Relaxed structures: Fe5AlSi4

Films of Fe5AlSi4 with (101) faces were cut to different thicknesses. Each has the bulk's composition, and bare surfaces. Indices refer to the conventional cell of the ordered crystal (P4/mmm). The in-plane lattice was held at the bulk's, and all atoms relaxed.

The (101) surface of Fe5AlSi4 (P4/mmm), 5.4 Å film, spin-polarized, relaxed in PBEsol:
20
Lattice="14.0579 0 0 0 2.7446 0 0 0 17.8487" pbc="T T F"
Si 0.758 1.372 6.471
Fe 8.547 0 6.632
Si 3.881 1.372 6.966
Fe 10.841 0 7.183
Al 6.614 1.372 7.448
Fe 13.407 0 7.605
Fe 2.156 0 7.779
Si 9.261 1.372 8.368
Fe 4.835 0 8.536
Si 11.904 1.372 8.804
Si 0.546 1.372 9.044
Fe 7.615 0 9.312
Si 3.189 1.372 9.481
Fe 10.295 0 10.07
Fe 13.101 0 10.244
Al 5.837 1.372 10.401
Fe 1.609 0 10.666
Si 8.57 1.372 10.883
Fe 3.903 0 11.217
Si 11.692 1.372 11.378

The (101) surface of Fe5AlSi4 (P4/mmm), 5.4 Å film, spin-polarized, relaxed in r2SCAN:
20
Lattice="14.0372 0 0 0 2.743 0 0 0 17.8487" pbc="T T F"
Fe 8.522 0 6.549
Si 0.8 1.371 6.473
Si 3.833 1.371 6.934
Fe 10.887 0 7.06
Al 6.599 1.371 7.488
Fe 13.376 0 7.577
Fe 2.126 0 7.839
Si 9.238 1.371 8.349
Fe 4.795 0 8.505
Si 11.904 1.371 8.806
Si 0.528 1.371 9.043
Fe 7.638 0 9.344
Si 3.194 1.371 9.499
Fe 10.306 0 10.01
Fe 13.094 0 10.271
Al 5.833 1.371 10.36
Fe 1.545 0 10.788
Si 8.599 1.371 10.915
Fe 3.91 0 11.299
Si 11.633 1.371 11.376

The (101) surface of Fe5AlSi4 (P4/mmm), 8.1 Å film, spin-polarized, relaxed in PBEsol:
30
Lattice="14.0579 0 0 0 2.7446 0 0 0 20.5405" pbc="T T F"
Fe 8.517 0 6.525
Si 0.852 1.372 6.591
Fe 10.822 0 7.05
Si 3.807 1.372 7.059
Al 6.61 1.372 7.432
Fe 13.439 0 7.639
Fe 2.151 0 7.963
Si 9.257 1.372 8.248
Fe 4.844 0 8.54
Si 11.865 1.372 8.699
Si 0.499 1.372 9.132
Fe 7.696 0 9.244
Si 3.291 1.372 9.657
Fe 10.313 0 9.883
Fe 12.986 0 10.27
Al 5.957 1.372 10.27
Fe 1.601 0 10.658
Si 8.624 1.372 10.883
Fe 4.218 0 11.296
Si 11.416 1.372 11.408
Si 0.05 1.372 11.841
Fe 7.071 0 12
Si 2.658 1.372 12.292
Fe 9.764 0 12.577
Fe 12.534 0 12.902
Al 5.304 1.372 13.109
Fe 1.092 0 13.49
Si 8.108 1.372 13.481
Si 11.063 1.372 13.949
Fe 3.398 0 14.015

The (101) surface of Fe5AlSi4 (P4/mmm), 8.1 Å film, spin-polarized, relaxed in r2SCAN (doubtful):
30
Lattice="14.0372 0 0 0 2.743 0 0 0 20.5405" pbc="T T F"
Fe 8.453 0 6.34
Si 1.317 1.371 6.447
Fe 10.945 0 6.827
Si 3.574 1.371 7.086
Fe 13.586 0 7.392
Al 6.526 1.371 7.411
Si 9.225 1.371 8.115
Fe 2.052 0 8.344
Fe 4.743 0 8.497
Si 11.958 1.371 8.575
Fe 7.671 0 9.172
Si 0.518 1.371 9.289
Fe 10.357 0 9.605
Si 3.269 1.371 9.781
Fe 12.967 0 10.27
Al 5.949 1.371 10.27
Si 8.628 1.371 10.76
Fe 1.54 0 10.935
Si 11.379 1.371 11.252
Fe 4.226 0 11.369
Fe 7.154 0 12.044
Si 13.977 1.371 11.966
Fe 9.845 0 12.197
Si 2.672 1.371 12.426
Fe 12.348 0 13.148
Al 5.371 1.371 13.13
Si 8.323 1.371 13.455
Fe 0.952 0 13.713
Si 10.58 1.371 14.094
Fe 3.444 0 14.201
